Trigonal Ni2AsCl from first principles

The starting structure is that of MnS (Fm-3m), with S replaced by equal parts of As and Cl and Mn replaced by Ni in one ordered arrangement.

Method
The geometry is from PBEsol (VASP, 450 eV cutoff) under symmetry constraints. Values from the machine-learned potential PET-OMat-S and r2SCAN+rVV10 (VASP) follow a separate relaxation.

Computing times, on virtual CPUs of a shared server
Method | k-points | Work | Runs | Total CPU time
PBEsol (VASP) | 14×14×14 | 4 cells of 4 atoms, relaxed | 37 | 68 min
r2SCAN+rVV10 (VASP) | 14×14×14 | 2 cells of 4 atoms, relaxed | 9 | 3.7 h
PET-OMat-S | n/a | 4 cells of 4 atoms, relaxed, some with phonons and elastic constants | 88 | 0.3 min
This crystal was computed as one of a series. A total includes any relaxation, mostly from another method's geometry, and further runs for band edges, spin states, other properties or references, whose cells and meshes can differ.

A machine-learned potential finds that this structure, once disturbed, distorts and gains at least 136 meV per atom. The properties listed below are for a state with no moment on Ni. The Fermi velocity is from interpolated bands, which at times puts it 10 to 20% too low. The density of states is a broadened average over interpolated bands, and can be 20% or more from the value at the Fermi level itself.

Structure
Trigonal, R-3m (No. 166, hexagonal axes), with a = 3.185 Å, c = 19.191 Å
Cl 3a (0, 0, 0)
Ni 6c (0, 0, 0.2440)
As 3b (0, 0, 1/2)

Properties
Formation energy (eV/atom): PBEsol gives −0.148, PET-OMat-S gives −0.154
Volume per atom (Å³): PBEsol gives 14.05, PET-OMat-S gives 14.93, r2SCAN+rVV10 gives 14.49
Bulk modulus (GPa): PET-OMat-S gives 78
Density of states at E_F (states/eV per atom): PBEsol gives 0.59, r2SCAN+rVV10 gives 0.56
Mean Fermi velocity (10⁵ m/s): PBEsol gives 2.9, r2SCAN+rVV10 gives 3.2

It has no band gap in PBEsol, and the states at the Fermi level are mainly Ni d.

Stability
At 0 K, PET-OMat-S finds it unstable, with imaginary vibration in a supercell of 16 atoms (down to 80i cm⁻¹).